Relaxed structures: InScNP

One point defect at a time was put into InScNP: N vacancy; P vacancy; In vacancy. The perfect cell has 28 atoms. Its lattice was held, and the atoms relaxed.

A neutral N vacancy in InScNP (R3m), 28-atom cell, relaxed in PBEsol (Quantum ESPRESSO):
{"group": "R3", "cell": {"a": 9.939, "c": 18.81}, "sites": [["In", "3a", 0, 0, 0.9561], ["In", "9b", 0.0456, 0.243, 0.656], ["In", "9b", 0.1415, 0.7114, 0.989], ["N", "9b", 0.0401, 0.2307, 0.538], ["N", "9b", 0.1401, 0.6989, 0.8709], ["P", "3a", 0, 0, 0.3835], ["P", "9b", 0.0478, 0.2183, 0.0405], ["P", "9b", 0.1454, 0.7121, 0.3843], ["Sc", "3a", 0, 0, 0.5186], ["Sc", "9b", 0.0387, 0.2319, 0.1792], ["Sc", "9b", 0.111, 0.724, 0.5163]]}

A neutral P vacancy in InScNP (R3m), 28-atom cell, spin-polarized, relaxed in PBEsol (Quantum ESPRESSO):
{"group": "R3", "cell": {"a": 9.939, "c": 18.81}, "sites": [["In", "3a", 0, 0, 0.2715], ["In", "9b", 0.0637, 0.2431, 0.9408], ["In", "9b", 0.1764, 0.7027, 0.2702], ["N", "3a", 0, 0, 0.155], ["N", "9b", 0.0517, 0.2391, 0.823], ["N", "9b", 0.1461, 0.7126, 0.1534], ["P", "9b", 0.0665, 0.2532, 0.3283], ["P", "9b", 0.1422, 0.734, 0.6652], ["Sc", "3a", 0, 0, 0.8096], ["Sc", "9b", 0.048, 0.2399, 0.4662], ["Sc", "9b", 0.1395, 0.7122, 0.8025]]}

A neutral In vacancy in InScNP (R3m), 28-atom cell, relaxed in PBEsol (Quantum ESPRESSO):
27
Lattice="-1.8784 5.4224 -6.2699 3.7568 4.3379 6.2699 5.6351 -1.0845 -6.2699" pbc="T T T"
N 3.717 4.391 -9.864
P 5.421 3.138 -7.082
P 1.895 3.258 -7.124
P 3.657 6.811 -7.065
In 3.595 1.811 -5.955
In 5.429 5.399 -5.975
In 1.829 5.458 -5.979
N 3.687 2.154 -3.768
N 5.636 5.369 -3.791
N 1.853 5.476 -3.813
Sc 1.891 7.665 -3.486
Sc 5.684 7.652 -3.45
Sc 5.587 1.043 -3.413
Sc 1.794 1.097 -3.423
Sc 3.719 4.328 -3.417
Sc 7.57 4.284 -3.397
Sc -0.131 4.432 -3.432
P 1.604 0.946 -0.85
P 1.642 7.77 -0.916
P 3.699 4.442 -0.82
In 1.799 3.229 0.225
In 3.608 6.718 0.23
In 5.878 3.639 0.268
N 1.861 3.257 2.396
N 5.675 3.304 2.446
N 3.633 6.571 2.403
P 3.362 4.506 5.137
